Relaxed structures: GaAl

Films of GaAl with (100) faces were cut to different thicknesses. Each has the bulk's composition, and bare surfaces. Indices refer to the conventional cell of the ordered crystal (C2/m). On the cubic axes of the simpler crystal in which Al and Ga aren't told apart, (100) is of the type {111}. The in-plane lattice was held at the bulk's, and all atoms relaxed.

GaAl (C2/m), relaxed in PBEsol (GPAW):
{"group": "C2/m", "cell": {"a": 9.694, "b": 2.939, "c": 4.858, "beta": 101.72}, "sites": [["Al", "4i", 0.1268, 0.5, 0.8721], ["Ga", "4i", 0.1228, 0, 0.3688]]}

The (100) surface of GaAl (C2/m), 4.7 Å film, relaxed in PBEsol (GPAW):
4
Lattice="2.9371 0 0 0 4.859 0 0 0 15.4008" pbc="T T F"
Ga 1.469 2.222 6.291
Al 0 4.651 6.652
Al 0 2.199 8.749
Ga 1.469 4.628 9.11

The (100) surface of GaAl (C2/m), 9.5 Å film, relaxed in PBEsol (GPAW):
8
Lattice="2.9371 0 0 0 4.859 0 0 0 20.1333" pbc="T T F"
Ga 1.469 2.64 6.489
Al 0 0.218 6.572
Al 0 1.901 8.902
Ga 1.469 4.331 8.904
Al 1.469 1.085 11.231
Ga 0 3.515 11.23
Ga 0 0.346 13.644
Al 1.469 2.768 13.562

The (100) surface of GaAl (C2/m), 14.2 Å film, relaxed in PBEsol (GPAW):
12
Lattice="2.9371 0 0 0 4.859 0 0 0 24.8658" pbc="T T F"
Ga 1.469 2.723 6.449
Al 0 0.301 6.539
Al 0 1.996 8.862
Ga 1.469 4.422 8.868
Al 1.469 1.167 11.204
Ga 0 3.581 11.267
Ga 0 0.4 13.599
Al 1.469 2.815 13.661
Al 0 1.986 16.004
Ga 1.469 4.419 15.997
Al 0 3.681 18.327
Ga 1.469 1.259 18.417

The (100) surface of GaAl (C2/m), 18.9 Å film, relaxed in PBEsol (GPAW):
16
Lattice="2.9371 0 0 0 4.859 0 0 0 29.5983" pbc="T T F"
Ga 1.469 2.797 6.375
Al 0 0.381 6.463
Al 0 2.078 8.809
Ga 1.469 4.499 8.796
Al 1.469 1.242 11.175
Ga 0 3.66 11.214
Ga 0 0.47 13.557
Al 1.469 2.903 13.633
Al 0 2.074 15.965
Ga 1.469 4.507 16.041
Ga 1.469 1.317 18.384
Al 0 3.735 18.423
Ga 0 0.478 20.802
Al 1.469 2.9 20.789
Al 1.469 4.597 23.135
Ga 0 2.181 23.224
